Orthorhombic La3Y3Zn3Al2Ga from first principles

This crystal was built from LaYZnAl (F-43m) by replacing 33.3% of the Al by Ga in an ordered pattern.

How was it computed?
Our DFT code relaxed the cell in r2SCAN, with our DFT code's soft PAW datasets, plane waves to 500 eV, Gaussian smearing of 0.1 eV. A copy was also relaxed with the hybrid HSE06 (our DFT code), PBEsol (our DFT code) and the hybrid HISS+SOC (our DFT code).

Computing times, on virtual CPUs of a shared AMD EPYC server
Method | k-points | One run
r2SCAN (our DFT code) | 6×6×6 | 2.9 min on 1 CPU
PBEsol (our DFT code) | 6×6×6 | 1.8 min on 1 CPU
TM (VASP) | 6×6×6 | not given
r2SCAN+rVV10 (VASP) | 6×6×6 | not given
HSE06 (our DFT code) | 6×6×6 | 93 s on 12 CPUs
HISS+SOC (our DFT code) | 6×6×6 | 8.5 min on 16 CPUs
One run is the wall time to compute the 12-atom cell from scratch, at fixed geometry with those k-points, plus any analysis of its bands, orbitals and charges, which differs between methods.

HSE06 tends to make a metal's bands too wide and its moments too large, so a GGA is often nearer to measurement. HISS+SOC tends to make a metal's bands too wide and its moments too large, so a GGA is often nearer to measurement. HISS is a doubly range-separated hybrid on PBE, with exact exchange only at middle range. The density of states is a broadened average over interpolated bands, and can be 20% or more from the value at the Fermi level itself.

Where are the atoms?
Orthorhombic, Imm2 (No. 44), with a = 5.216 Å, b = 15.672 Å, c = 7.381 Å
Ga 2b (1/2, 0, 0.249)
Al 4d (0, 0.1670, 0.750)
Zn 2b (0, 1/2, 0.252), 4d (0, 0.1730, 0.249)
Y 2a (0, 0, 0.497), 4d (0, 0.3342, 0.502)
La 2a (0, 0, 0.002), 4d (0, 0.3355, 0.998)

What is known of its stability?
At 0 K, r2SCAN finds no imaginary vibration at the zone centre.

What does the calculation predict?
Property | r2SCAN | HSE06 | PBEsol | HISS+SOC
Formation energy (eV/atom) | −0.431 | −0.462 | −0.381 | n/a
Volume per atom (Å³) | 25.14 | 25.30 | 24.12 | 25.30
Bulk modulus (GPa) | n/a | n/a | 60 | n/a
Density of states within 0.4 eV of E_F (states/eV per atom) | 0.69 | 0.56 | 0.79 | 0.53
Shear modulus (GPa) | n/a | n/a | 34 | n/a
Debye temperature from elasticity (K) | n/a | n/a | 278 | n/a

It has no band gap in r2SCAN, and the states at the Fermi level are mainly Y d and La d. It has none in HSE06 or HISS+SOC either.